Relaxed structures: MnSn2

In MnSn2, every Mn atom was replaced by Ti or Ru. Each began in the structure of MnSn2, and the atoms and the lattice relaxed within its symmetry.

MnSn2 (I4/mcm), spin-polarized, relaxed in r2SCAN (VASP) (doubtful):
{"group": "I4/mcm", "cell": {"a": 6.736, "c": 5.643}, "sites": [["Mn", "4a", 0, 0, 0.25], ["Sn", "8h", 0.1642, 0.3358, 0.5]]}

TiSn2 (I4/mcm), unstable to distortion according to a learned potential, relaxed in PBEsol (Quantum ESPRESSO) (doubtful):
{"group": "I4/mcm", "cell": {"a": 6.904, "c": 5.411}, "sites": [["Sn", "8h", 0.1686, 0.3314, 0], ["Ti", "4a", 0, 0, 0.25]]}

TiSn2 (I4/mcm), held on the lattice of MnSn2, relaxed in PBEsol (Quantum ESPRESSO):
{"group": "I4/mcm", "cell": {"a": 6.503, "c": 5.316}, "sites": [["Sn", "8h", 0.1646, 0.3354, 0.5], ["Ti", "4a", 0, 0, 0.25]]}

TiSn2 (I4/mcm), held on the lattice of MnSn2, relaxed in r2SCAN (VASP):
{"group": "I4/mcm", "cell": {"a": 6.738, "c": 5.642}, "sites": [["Sn", "8h", 0.1798, 0.3202, 0.5], ["Ti", "4a", 0, 0, 0.25]]}
